Relaxed structures: SnGe4SiN8

One point defect at a time was put into SnGe4SiN8: N vacancy (next to 3 Ge and 1 Sn); Si-on-Ge antisite (6-fold site); Si-on-Ge antisite (4-fold site). The perfect cell has 28 atoms. Its lattice was held, and the atoms relaxed.

SnGe4SiN8 (C2/m), relaxed in PBE (GPAW):
{"group": "C2/m", "cell": {"a": 10.24, "b": 5.899, "c": 5.954, "beta": 125.0}, "sites": [["Ge", "4f", 0.25, 0.25, 0.5], ["Ge", "4i", 0.123, 0, 0.8644], ["N", "4i", 0.2365, 0.5, 0.725], ["N", "4i", 0.25, 0, 0.7265], ["N", "8j", 0.0088, 0.2661, 0.2785], ["Si", "2d", 0, 0.5, 0.5], ["Sn", "2b", 0, 0.5, 0]]}

A neutral N vacancy (next to 3 Ge and 1 Sn) in SnGe4SiN8 (C2/m), 28-atom cell, relaxed in PBE (GPAW):
27
Lattice="0 -5.8991 0 5.1667 2.9496 -0.0174 3.4118 0 9.6549" pbc="T T T"
Sn 0.246 -2.95 0.236
N 1.849 0 1.2
N 4.144 -1.397 1.255
N 4.144 1.397 1.255
Ge 5.115 -2.95 1.848
Si 3.353 0 2.446
Ge 1.645 -2.95 2.889
N 2.643 -4.508 3.567
N 2.643 -1.391 3.567
N 4.917 0 3.626
N 5.043 -2.95 3.729
Ge 4.244 -4.43 4.802
Sn 6.839 -2.95 4.822
Ge 4.244 -1.47 4.802
N 3.478 0 5.923
N 3.546 -2.95 6.042
N 5.85 -1.564 6.089
N 5.85 1.564 6.089
Ge 6.835 0 6.634
Si 5.098 -2.95 7.22
Ge 3.482 0 7.8
N 4.436 -4.329 8.416
N 6.759 -2.95 8.424
N 4.436 -1.57 8.416
N 6.951 0 8.538
Ge 6.107 -1.418 9.512
Ge 6.107 1.418 9.512

A neutral Si-on-Ge antisite (6-fold site) in SnGe4SiN8 (C2/m), 28-atom cell, relaxed in PBE (GPAW):
28
Lattice="0 -5.8991 0 5.1667 2.9496 -0.0174 3.4118 0 9.6549" pbc="T T T"
Sn 0 -2.95 0
Si 2.583 -1.475 -0.009
Ge 2.583 1.475 -0.009
N 1.827 -2.893 1.057
N 4.12 -1.401 1.197
N 1.856 -0.05 1.167
N 4.162 1.368 1.245
Ge 5.104 -2.959 1.807
Si 3.422 -0.016 2.39
Ge 1.758 -2.942 2.962
N 2.691 -4.522 3.55
N 2.7 -1.378 3.561
N 5.019 -0.006 3.585
N 5.072 -2.95 3.713
Ge 4.289 -1.475 4.819
Sn 1.706 0 4.827
Ge 4.289 1.475 4.819
N 3.507 0.001 5.925
N 3.56 -2.944 6.053
N 5.878 -1.571 6.077
N 5.888 1.572 6.088
Ge 6.82 -0.008 6.675
Si 5.157 -2.934 7.248
Ge 3.475 0.009 7.83
N 4.417 -4.317 8.393
N 4.458 -1.549 8.441
N 6.723 -2.899 8.47
N 6.752 -0.057 8.58

A neutral Si-on-Ge antisite (4-fold site) in SnGe4SiN8 (C2/m), 28-atom cell, relaxed in PBE (GPAW):
28
Lattice="0 -5.8991 0 5.1667 2.9496 -0.0174 3.4118 0 9.6549" pbc="T T T"
Ge 2.579 -4.421 0.004
Ge 2.579 -1.478 0.004
Sn 5.165 0 0.003
N 1.803 -2.95 1.092
N 1.792 0 1.24
N 4.217 -1.44 1.273
N 4.217 1.44 1.273
Si 5.108 -2.95 1.837
Si 3.439 0 2.411
Ge 1.757 -2.95 2.983
N 2.702 -4.518 3.563
N 5.082 -2.95 3.632
N 2.702 -1.381 3.563
N 5.022 0 3.601
Sn 6.863 -2.95 4.793
Ge 4.289 -1.476 4.805
Ge 4.289 1.476 4.805
N 3.5 0 5.91
N 3.563 -2.95 6.026
N 5.877 -1.572 6.066
N 5.877 1.572 6.066
Ge 6.822 0 6.653
Si 5.14 -2.95 7.236
Ge 3.459 0 7.809
N 4.403 -4.325 8.391
N 6.721 -2.95 8.425
N 4.403 -1.574 8.391
N 6.778 0 8.569
